Relaxed structures: K2MnCl4Br2

Biaxial strain was applied to K2MnCl4Br2 in the (001) plane. Positive strain is tensile. The atoms and the rest of the lattice relaxed, so that the only stress is the imposed one.

K2MnCl4Br2 (I4/mmm), spin-polarized, relaxed in LDA (CP2K):
{"group": "I4/mmm", "cell": {"a": 6.714, "c": 9.601}, "sites": [["Br", "4e", 0, 0, 0.2526], ["Cl", "8h", 0.235, 0.235, 0], ["K", "4d", 0, 0.5, 0.25], ["Mn", "2a", 0, 0, 0]]}

K2MnCl4Br2 (I4/mmm), -1.2% biaxial strain in the (001) plane, spin-polarized, relaxed in HSE06 (our DFT code):
{"group": "I4/mmm", "cell": {"a": 7.017, "c": 10.226}, "sites": [["Br", "4e", 0, 0, 0.2409], ["Cl", "8h", 0.2286, 0.2286, 0], ["K", "4d", 0, 0.5, 0.25], ["Mn", "2a", 0, 0, 0]]}

K2MnCl4Br2 (I4/mmm), -1.2% biaxial strain in the (001) plane, spin-polarized, relaxed in PBEsol (our DFT code):
{"group": "I4/mmm", "cell": {"a": 6.837, "c": 9.938}, "sites": [["Br", "4e", 0, 0, 0.2451], ["Cl", "8h", 0.2326, 0.2326, 0], ["K", "4d", 0, 0.5, 0.25], ["Mn", "2a", 0, 0, 0]]}

K2MnCl4Br2 (I4/mmm), -1.2% biaxial strain in the (001) plane, spin-polarized, relaxed in r2SCAN (our DFT code):
{"group": "I4/mmm", "cell": {"a": 6.907, "c": 10.094}, "sites": [["Br", "4e", 0, 0, 0.2438], ["Cl", "8h", 0.2325, 0.2325, 0], ["K", "4d", 0, 0.5, 0.25], ["Mn", "2a", 0, 0, 0]]}

K2MnCl4Br2 (I4/mmm), +1.2% biaxial strain in the (001) plane, spin-polarized, relaxed in HSE06 (our DFT code):
{"group": "I4/mmm", "cell": {"a": 7.188, "c": 9.995}, "sites": [["Br", "4e", 0, 0, 0.2461], ["Cl", "8h", 0.2237, 0.2237, 0], ["K", "4d", 0, 0.5, 0.25], ["Mn", "2a", 0, 0, 0]]}

K2MnCl4Br2 (I4/mmm), +1.2% biaxial strain in the (001) plane, spin-polarized, relaxed in PBEsol (our DFT code):
{"group": "I4/mmm", "cell": {"a": 7.003, "c": 9.688}, "sites": [["Br", "4e", 0, 0, 0.2508], ["Cl", "8h", 0.2276, 0.2276, 0], ["K", "4d", 0, 0.5, 0.25], ["Mn", "2a", 0, 0, 0]]}

K2MnCl4Br2 (I4/mmm), +1.2% biaxial strain in the (001) plane, spin-polarized, relaxed in r2SCAN (our DFT code):
{"group": "I4/mmm", "cell": {"a": 7.074, "c": 9.847}, "sites": [["Br", "4e", 0, 0, 0.2495], ["Cl", "8h", 0.2276, 0.2276, 0], ["K", "4d", 0, 0.5, 0.25], ["Mn", "2a", 0, 0, 0]]}

K2MnCl4Br2 (I4/mmm), +2.4% biaxial strain in the (001) plane, spin-polarized, relaxed in HSE06 (our DFT code):
{"group": "I4/mmm", "cell": {"a": 7.273, "c": 9.879}, "sites": [["Br", "4e", 0, 0, 0.2489], ["Cl", "8h", 0.2213, 0.2213, 0], ["K", "4d", 0, 0.5, 0.25], ["Mn", "2a", 0, 0, 0]]}

K2MnCl4Br2 (I4/mmm), +2.4% biaxial strain in the (001) plane, spin-polarized, relaxed in PBEsol (our DFT code):
{"group": "I4/mmm", "cell": {"a": 7.086, "c": 9.551}, "sites": [["Br", "4e", 0, 0, 0.2541], ["Cl", "8h", 0.2252, 0.2252, 0], ["K", "4d", 0, 0.5, 0.25], ["Mn", "2a", 0, 0, 0]]}

K2MnCl4Br2 (I4/mmm), +2.4% biaxial strain in the (001) plane, spin-polarized, relaxed in r2SCAN (our DFT code):
{"group": "I4/mmm", "cell": {"a": 7.158, "c": 9.712}, "sites": [["Br", "4e", 0, 0, 0.2527], ["Cl", "8h", 0.2252, 0.2252, 0], ["K", "4d", 0, 0.5, 0.25], ["Mn", "2a", 0, 0, 0]]}

K2MnCl4Br2 (I4/mmm), +2.4% biaxial strain in the (001) plane, spin-polarized, relaxed in LDA (CP2K):
{"group": "I4/mmm", "cell": {"a": 6.873, "c": 9.315}, "sites": [["Br", "4e", 0, 0, 0.2597], ["Cl", "8h", 0.2301, 0.2301, 0], ["K", "4d", 0, 0.5, 0.25], ["Mn", "2a", 0, 0, 0]]}

K2MnCl4Br2 (I4/mmm), +2.4% biaxial strain in the (001) plane, other dimensions held, spin-polarized, relaxed in HSE06 (our DFT code):
{"group": "I4/mmm", "cell": {"a": 7.273, "c": 10.117}, "sites": [["Br", "4e", 0, 0, 0.2438], ["Cl", "8h", 0.2214, 0.2214, 0], ["K", "4d", 0, 0.5, 0.25], ["Mn", "2a", 0, 0, 0]]}

K2MnCl4Br2 (I4/mmm), +2.4% biaxial strain in the (001) plane, other dimensions held, spin-polarized, relaxed in PBEsol (our DFT code):
{"group": "I4/mmm", "cell": {"a": 7.086, "c": 9.816}, "sites": [["Br", "4e", 0, 0, 0.2482], ["Cl", "8h", 0.2252, 0.2252, 0], ["K", "4d", 0, 0.5, 0.25], ["Mn", "2a", 0, 0, 0]]}

K2MnCl4Br2 (I4/mmm), +2.4% biaxial strain in the (001) plane, other dimensions held, spin-polarized, relaxed in r2SCAN (our DFT code):
{"group": "I4/mmm", "cell": {"a": 7.158, "c": 9.974}, "sites": [["Br", "4e", 0, 0, 0.247], ["Cl", "8h", 0.2253, 0.2253, 0], ["K", "4d", 0, 0.5, 0.25], ["Mn", "2a", 0, 0, 0]]}
